Relaxed structures: YScInN3

The outermost plane of Y on both faces of a (010) film of YScInN3 was replaced by Al, Ga or Bi. The film has 18 atoms in its cell. They relaxed, at the in-plane lattice that an earlier step gave it.

A (010) film of YScInN3, about 7 Å thick (on the ordered crystal's own axes), with Bi for the outermost Y, relaxed in PBE:
18
Lattice="9.9327 0 0 0 3.343 0 0 0 17.7218" pbc="T T F"
Bi 8.283 1.671 6.291
N 3.177 0 6.507
In 4.89 1.671 6.526
N 0.131 0 6.598
N 6.45 0 6.602
Sc 1.695 1.671 6.669
In 0.032 0 8.861
Y 3.45 0 8.861
Sc 6.669 0 8.861
N 1.743 1.671 8.861
N 5.094 1.671 8.861
N 8.256 1.671 8.861
N 0.131 0 11.124
N 6.45 0 11.12
Sc 1.695 1.671 11.052
N 3.177 0 11.215
In 4.89 1.671 11.196
Bi 8.283 1.671 11.431
